Crystal record: PbAg2AlSe4 (I222)

This crystal was built from BaAg2AlSe4 (I222) by replacing Ba by Pb.

Method
PBEsol: plane-wave DFT (GPAW), gave the structure
PET-OMat-S: machine-learned potential, relaxed for itself
r2SCAN: meta-GGA DFT (VASP), relaxed for itself
r2SCAN-L: meta-GGA DFT (VASP), relaxed for itself

Computing times, on virtual CPUs of a shared Intel Xeon server
Method | k-points | One run
PBEsol (GPAW) | 7×7×7 | 2.5 min on 6 CPUs
r2SCAN (VASP) | 7×7×7 | not given
r2SCAN-L (VASP) | 7×7×7 | not given
HSE06 (VASP) | 6×6×6 | not given
HSEsol (VASP) | 6×6×6 | not given
PET-OMat-S | n/a | under 1 s on 1 CPU
One run is the wall time to compute the 8-atom cell from scratch, at fixed geometry with those k-points, plus any analysis of its bands, orbitals and charges, which differs between methods. HSE06 (VASP) takes its exact exchange from every second k-point along each axis. HSEsol (VASP) takes its exact exchange from every second k-point along each axis.

r2SCAN-L is an orbital-free form of r2SCAN, which takes the density's Laplacian in place of the kinetic energy density. The density of states is a broadened average over interpolated bands, and can be 20% or more from the value at the Fermi level itself.

Structure
data_PbAg2AlSe4
_symmetry_space_group_name_H-M 'I222'
_symmetry_Int_Tables_number 23
_cell_length_a 6.971
_cell_length_b 7.051
_cell_length_c 7.642
_cell_angle_alpha 90
_cell_angle_beta 90
_cell_angle_gamma 90
loop_
_atom_site_label
_atom_site_fract_x
_atom_site_fract_y
_atom_site_fract_z
Al1 0 0.5 0
Se1 0.1993 0.2968 0.175
Ag1 0 0 0.3062
Pb1 0.5 0 0

Stability
At 0 K, PET-OMat-S finds a vibration that is very soft or unstable.

Properties
Formation energy (eV/atom): PBEsol gives −0.382, PET-OMat-S gives −0.422, r2SCAN gives −0.516, r2SCAN-L gives −0.503
Volume per atom (Å³): PBEsol gives 23.48, PET-OMat-S gives 25.00, r2SCAN gives 24.43, r2SCAN-L gives 24.67
Density of states at E_F (states/eV per atom): PBEsol gives 0.29, r2SCAN gives 0.30, r2SCAN-L gives 0.33

It has no band gap in PBEsol, and the states at the Fermi level are mainly Se p and Ag d. It has none in HSE06 or HSEsol either.